LiTlZnSe2 (P3m1)

The starting structure is a calculated one, made by putting other elements into a structure from the Materials Project or the Crystallography Open Database and relaxing it with the learned potential PET-OMat.

How was it computed?
The geometry is from r2SCAN+rVV10 (our DFT code, 500 eV cutoff) under symmetry constraints. Values from rVV10 (our DFT code) follow a separate relaxation.

Computing times, on virtual CPUs of a shared AMD EPYC server
Method | k-points | One run
r2SCAN+rVV10 (our DFT code) | 7×7×3 | 29 s on 1 CPU
r2SCAN+rVV10 (VASP) | 7×7×3 | not given
rVV10 (our DFT code) | 7×7×3 | 19 s on 1 CPU
LAK (VASP) | 7×7×3 | not given
OFR2 (VASP) | 7×7×3 | not given
HSE06 (VASP) | 4×4×2 | not given
DD-r2SCANH (VASP) | 4×4×2 | not given
One run is the wall time to compute the 5-atom cell from scratch, at fixed geometry with those k-points, plus any analysis of its bands, orbitals and charges, which differs between methods. One run of DD-r2SCANH (VASP) leaves out the run for its permittivity.

Where are the atoms?
The crystal is trigonal (P3m1). Its primitive cell in extended XYZ format, in Å:
5
Lattice="4.1379 0 0 -2.069 3.5836 0 0 0 7.9066" pbc="T T T"
Li 0 0 7.906
Zn 2.069 1.195 6.097
Se 0 0 5.298
Se 2.069 1.195 0.678
Tl 0 2.389 2.726

What is known of its stability?
At 0 K, rVV10 finds no imaginary vibration at the zone centre.

What does the calculation predict?
Property | Method and value
Formation energy (eV/atom) | r2SCAN+rVV10 gives −0.854, rVV10 gives −0.748
Bulk modulus (GPa) | rVV10 gives 36
Shear modulus (GPa) | rVV10 gives 18